Relaxed structures: BaPd2Al

Films of BaPd2Al with (100) faces were cut to different thicknesses. Each has the bulk's composition, and bare surfaces. Indices refer to the conventional cell of the ordered crystal (Pmmn). The in-plane lattice was held at the bulk's, and all atoms relaxed.

BaPd2Al (Pmmn), relaxed in PBEsol (GPAW):
{"group": "Pmmn", "origin": 2, "cell": {"a": 4.32, "b": 6.959, "c": 6.196}, "sites": [["Al", "2b", 0.25, 0.75, 0.3881], ["Ba", "2a", 0.25, 0.25, 0.1368], ["Pd", "4e", 0.25, 0.0546, 0.6263]]}

The (100) surface of BaPd2Al (Pmmn), 4.3 Å film, relaxed in PBEsol (GPAW):
8
Lattice="6.9591 0 0 0 6.1963 0 0 0 15.1602" pbc="T T F"
Ba 3.48 0.94 6.285
Pd 2.105 4.096 6.62
Pd 4.854 4.096 6.62
Al 0 2.818 6.66
Pd 1.374 2.1 8.54
Pd 5.585 2.1 8.54
Al 3.48 3.379 8.5
Ba 0 5.257 8.875

The (100) surface of BaPd2Al (Pmmn), 4.3 Å film, relaxed in r2SCAN (VASP):
8
Lattice="6.9894 0 0 0 6.2932 0 0 0 15.1602" pbc="T T F"
Ba 3.495 0.947 6.277
Pd 2.102 4.145 6.602
Pd 4.888 4.145 6.602
Al 0 2.848 6.692
Al 3.495 3.445 8.468
Pd 1.393 2.148 8.558
Pd 5.596 2.148 8.558
Ba 0 5.347 8.883

The (100) surface of BaPd2Al (Pmmn), 6.5 Å film, relaxed in PBEsol (GPAW):
12
Lattice="6.9591 0 0 0 6.1963 0 0 0 17.3203" pbc="T T F"
Ba 3.48 0.89 6.287
Pd 2.128 3.857 6.574
Pd 4.831 3.857 6.574
Al 0 2.601 6.666
Pd 1.418 2.167 8.66
Pd 5.541 2.167 8.66
Al 3.48 3.682 8.66
Ba 0 5.373 8.66
Al 0 2.601 10.655
Pd 2.128 3.857 10.746
Pd 4.831 3.857 10.746
Ba 3.48 0.89 11.033

The (100) surface of BaPd2Al (Pmmn), 6.5 Å film, relaxed in r2SCAN (VASP):
12
Lattice="6.9894 0 0 0 6.2932 0 0 0 17.3203" pbc="T T F"
Ba 3.495 0.931 6.245
Pd 2.132 3.908 6.571
Pd 4.857 3.908 6.571
Al 0 2.638 6.668
Pd 1.422 2.204 8.66
Pd 5.567 2.204 8.66
Al 3.495 3.717 8.66
Ba 0 5.461 8.66
Al 0 2.638 10.652
Pd 2.132 3.908 10.749
Pd 4.857 3.908 10.749
Ba 3.495 0.931 11.075

The (100) surface of BaPd2Al (Pmmn), 8.6 Å film, relaxed in PBEsol (GPAW):
16
Lattice="6.9591 0 0 0 6.1963 0 0 0 19.4805" pbc="T T F"
Ba 3.48 1.079 6.282
Al 0 2.769 6.638
Pd 2.129 4.033 6.594
Pd 4.83 4.033 6.594
Ba 0 5.466 8.6
Pd 1.382 2.326 8.667
Pd 5.578 2.326 8.667
Al 3.48 3.803 8.673
Al 0 2.393 10.808
Pd 2.098 3.87 10.814
Pd 4.861 3.87 10.814
Ba 3.48 0.73 10.881
Al 3.48 3.428 12.842
Pd 1.351 2.163 12.886
Pd 5.608 2.163 12.886
Ba 0 5.117 13.198
